Relaxed structures: CdZn5S6

Biaxial strain was applied to CdZn5S6 in the (0001) plane. Positive strain is tensile. Indices refer to the conventional cell of the ordered crystal (P3m1). The atoms and the rest of the lattice relaxed, so that the only stress is the imposed one.

CdZn5S6 (P3m1), +1% biaxial strain in the (0001) plane, relaxed in PBE (VASP):
{"group": "P3m1", "cell": {"a": 3.936, "c": 19.137}, "sites": [["Cd", "1a", 0, 0, 0.3311], ["S", "1a", 0, 0, 0.1976], ["S", "1a", 0, 0, 0.5482], ["S", "1b", "1/3", "2/3", 0.3864], ["S", "1b", "1/3", "2/3", 0.8725], ["S", "1c", "2/3", "1/3", 0.0352], ["S", "1c", "2/3", "1/3", 0.7104], ["Zn", "1a", 0, 0, 0.6714], ["Zn", "1b", "1/3", "2/3", 0.5093], ["Zn", "1b", "1/3", "2/3", 0.996], ["Zn", "1c", "2/3", "1/3", 0.1584], ["Zn", "1c", "2/3", "1/3", 0.8335]]}

CdZn5S6 (P3m1), +2% biaxial strain in the (0001) plane, relaxed in PBE (VASP):
{"group": "P3m1", "cell": {"a": 3.975, "c": 19.022}, "sites": [["Cd", "1a", 0, 0, 0.3318], ["S", "1a", 0, 0, 0.1973], ["S", "1a", 0, 0, 0.5477], ["S", "1b", "1/3", "2/3", 0.3858], ["S", "1b", "1/3", "2/3", 0.8721], ["S", "1c", "2/3", "1/3", 0.0349], ["S", "1c", "2/3", "1/3", 0.7099], ["Zn", "1a", 0, 0, 0.6717], ["Zn", "1b", "1/3", "2/3", 0.5095], ["Zn", "1b", "1/3", "2/3", 0.9964], ["Zn", "1c", "2/3", "1/3", 0.1589], ["Zn", "1c", "2/3", "1/3", 0.8339]]}

CdZn5S6 (P3m1), +3% biaxial strain in the (0001) plane, relaxed in PBE (VASP):
{"group": "P3m1", "cell": {"a": 4.014, "c": 18.912}, "sites": [["Cd", "1a", 0, 0, 0.3325], ["S", "1a", 0, 0, 0.1971], ["S", "1a", 0, 0, 0.5471], ["S", "1b", "1/3", "2/3", 0.3851], ["S", "1b", "1/3", "2/3", 0.8718], ["S", "1c", "2/3", "1/3", 0.0347], ["S", "1c", "2/3", "1/3", 0.7095], ["Zn", "1a", 0, 0, 0.6719], ["Zn", "1b", "1/3", "2/3", 0.5096], ["Zn", "1b", "1/3", "2/3", 0.9968], ["Zn", "1c", "2/3", "1/3", 0.1595], ["Zn", "1c", "2/3", "1/3", 0.8343]]}

CdZn5S6 (P3m1), +3% biaxial strain in the (0001) plane, other dimensions held, relaxed in PBE (VASP):
{"group": "P3m1", "cell": {"a": 4.014, "c": 19.255}, "sites": [["Cd", "1a", 0, 0, 0.3321], ["S", "1a", 0, 0, 0.1977], ["S", "1a", 0, 0, 0.5477], ["S", "1b", "1/3", "2/3", 0.3856], ["S", "1b", "1/3", "2/3", 0.8724], ["S", "1c", "2/3", "1/3", 0.0352], ["S", "1c", "2/3", "1/3", 0.7101], ["Zn", "1a", 0, 0, 0.6714], ["Zn", "1b", "1/3", "2/3", 0.509], ["Zn", "1b", "1/3", "2/3", 0.9963], ["Zn", "1c", "2/3", "1/3", 0.1588], ["Zn", "1c", "2/3", "1/3", 0.8337]]}
